Relaxed structures: Ge7Si9

In Ge7Si9, every Ge atom was replaced by C or Sn. Each began in the structure of Ge7Si9, and the atoms and the lattice relaxed within its symmetry.

Ge7Si9 (R3m), relaxed in r2SCAN:
{"group": "R3m", "cell": {"a": 3.916, "c": 76.709}, "sites": [["Ge", "3a", 0, 0, 0.062], ["Ge", "3a", 0, 0, 0.3129], ["Ge", "3a", 0, 0, 0.4065], ["Ge", "3a", 0, 0, 0.4384], ["Ge", "3a", 0, 0, 0.5614], ["Ge", "3a", 0, 0, 0.906], ["Ge", "3a", 0, 0, 0.9379], ["Si", "3a", 0, 0, 0.0307], ["Si", "3a", 0, 0, 0.1562], ["Si", "3a", 0, 0, 0.1869], ["Si", "3a", 0, 0, 0.2816], ["Si", "3a", 0, 0, 0.5301], ["Si", "3a", 0, 0, 0.6568], ["Si", "3a", 0, 0, 0.6875], ["Si", "3a", 0, 0, 0.7822], ["Si", "3a", 0, 0, 0.8129]]}

Ge7Si9 (R3m), relaxed in PBEsol:
{"group": "R3m", "cell": {"a": 3.911, "c": 76.616}, "sites": [["Ge", "3a", 0, 0, 0.0621], ["Ge", "3a", 0, 0, 0.0941], ["Ge", "3a", 0, 0, 0.4386], ["Ge", "3a", 0, 0, 0.5615], ["Ge", "3a", 0, 0, 0.5935], ["Ge", "3a", 0, 0, 0.687], ["Ge", "3a", 0, 0, 0.9381], ["Si", "3a", 0, 0, 0.1871], ["Si", "3a", 0, 0, 0.2177], ["Si", "3a", 0, 0, 0.3125], ["Si", "3a", 0, 0, 0.3432], ["Si", "3a", 0, 0, 0.47], ["Si", "3a", 0, 0, 0.7183], ["Si", "3a", 0, 0, 0.8131], ["Si", "3a", 0, 0, 0.8439], ["Si", "3a", 0, 0, 0.9694]]}

C7Si9 (R3m), unstable to distortion according to a learned potential, relaxed in r2SCAN:
{"group": "R3m", "cell": {"a": 2.828, "c": 77.107}, "sites": [["C", "3a", 0, 0, 0.0647], ["C", "3a", 0, 0, 0.3048], ["C", "3a", 0, 0, 0.4047], ["C", "3a", 0, 0, 0.4247], ["C", "3a", 0, 0, 0.578], ["C", "3a", 0, 0, 0.9181], ["C", "3a", 0, 0, 0.938], ["Si", "3a", 0, 0, 0.0395], ["Si", "3a", 0, 0, 0.1595], ["Si", "3a", 0, 0, 0.1921], ["Si", "3a", 0, 0, 0.2808], ["Si", "3a", 0, 0, 0.5528], ["Si", "3a", 0, 0, 0.6475], ["Si", "3a", 0, 0, 0.6786], ["Si", "3a", 0, 0, 0.7677], ["Si", "3a", 0, 0, 0.7986]]}

C7Si9 (R3m), unstable to distortion according to a learned potential, relaxed in PBEsol:
{"group": "R3m", "cell": {"a": 2.797, "c": 78.231}, "sites": [["C", "3a", 0, 0, 0.0618], ["C", "3a", 0, 0, 0.0814], ["C", "3a", 0, 0, 0.4212], ["C", "3a", 0, 0, 0.5766], ["C", "3a", 0, 0, 0.596], ["C", "3a", 0, 0, 0.6952], ["C", "3a", 0, 0, 0.9358], ["Si", "3a", 0, 0, 0.2022], ["Si", "3a", 0, 0, 0.2327], ["Si", "3a", 0, 0, 0.3216], ["Si", "3a", 0, 0, 0.3522], ["Si", "3a", 0, 0, 0.4461], ["Si", "3a", 0, 0, 0.7187], ["Si", "3a", 0, 0, 0.8081], ["Si", "3a", 0, 0, 0.8397], ["Si", "3a", 0, 0, 0.9607]]}

Sn7Si9 (R3m), relaxed in r2SCAN:
{"group": "R3m", "cell": {"a": 4.18, "c": 82.941}, "sites": [["Si", "3a", 0, 0, 0.0285], ["Si", "3a", 0, 0, 0.1558], ["Si", "3a", 0, 0, 0.1843], ["Si", "3a", 0, 0, 0.2833], ["Si", "3a", 0, 0, 0.5255], ["Si", "3a", 0, 0, 0.6589], ["Si", "3a", 0, 0, 0.6872], ["Si", "3a", 0, 0, 0.7862], ["Si", "3a", 0, 0, 0.8146], ["Sn", "3a", 0, 0, 0.0598], ["Sn", "3a", 0, 0, 0.3146], ["Sn", "3a", 0, 0, 0.4082], ["Sn", "3a", 0, 0, 0.4421], ["Sn", "3a", 0, 0, 0.5567], ["Sn", "3a", 0, 0, 0.9052], ["Sn", "3a", 0, 0, 0.9391]]}

Sn7Si9 (R3m), relaxed in PBEsol:
{"group": "R3m", "cell": {"a": 4.151, "c": 82.796}, "sites": [["Si", "3a", 0, 0, 0.0282], ["Si", "3a", 0, 0, 0.1557], ["Si", "3a", 0, 0, 0.1841], ["Si", "3a", 0, 0, 0.2834], ["Si", "3a", 0, 0, 0.5248], ["Si", "3a", 0, 0, 0.659], ["Si", "3a", 0, 0, 0.6874], ["Si", "3a", 0, 0, 0.7866], ["Si", "3a", 0, 0, 0.815], ["Sn", "3a", 0, 0, 0.0594], ["Sn", "3a", 0, 0, 0.3148], ["Sn", "3a", 0, 0, 0.4086], ["Sn", "3a", 0, 0, 0.4425], ["Sn", "3a", 0, 0, 0.5561], ["Sn", "3a", 0, 0, 0.9053], ["Sn", "3a", 0, 0, 0.9391]]}

Sn7Si9 (R3m), held on the lattice of Ge7Si9, relaxed in r2SCAN:
{"group": "R3m", "cell": {"a": 3.916, "c": 76.681}, "sites": [["Si", "3a", 0, 0, 0.1842], ["Si", "3a", 0, 0, 0.2131], ["Si", "3a", 0, 0, 0.312], ["Si", "3a", 0, 0, 0.3409], ["Si", "3a", 0, 0, 0.4761], ["Si", "3a", 0, 0, 0.7166], ["Si", "3a", 0, 0, 0.8155], ["Si", "3a", 0, 0, 0.8446], ["Si", "3a", 0, 0, 0.9725], ["Sn", "3a", 0, 0, 0.0609], ["Sn", "3a", 0, 0, 0.0947], ["Sn", "3a", 0, 0, 0.4445], ["Sn", "3a", 0, 0, 0.5573], ["Sn", "3a", 0, 0, 0.5911], ["Sn", "3a", 0, 0, 0.6851], ["Sn", "3a", 0, 0, 0.9409]]}

Sn7Si9 (R3m), held on the lattice of Ge7Si9, relaxed in PBEsol:
{"group": "R3m", "cell": {"a": 3.912, "c": 76.574}, "sites": [["Si", "3a", 0, 0, 0.1837], ["Si", "3a", 0, 0, 0.2128], ["Si", "3a", 0, 0, 0.3116], ["Si", "3a", 0, 0, 0.3406], ["Si", "3a", 0, 0, 0.4767], ["Si", "3a", 0, 0, 0.7165], ["Si", "3a", 0, 0, 0.8155], ["Si", "3a", 0, 0, 0.8448], ["Si", "3a", 0, 0, 0.9729], ["Sn", "3a", 0, 0, 0.0609], ["Sn", "3a", 0, 0, 0.0948], ["Sn", "3a", 0, 0, 0.445], ["Sn", "3a", 0, 0, 0.5571], ["Sn", "3a", 0, 0, 0.591], ["Sn", "3a", 0, 0, 0.6849], ["Sn", "3a", 0, 0, 0.9412]]}
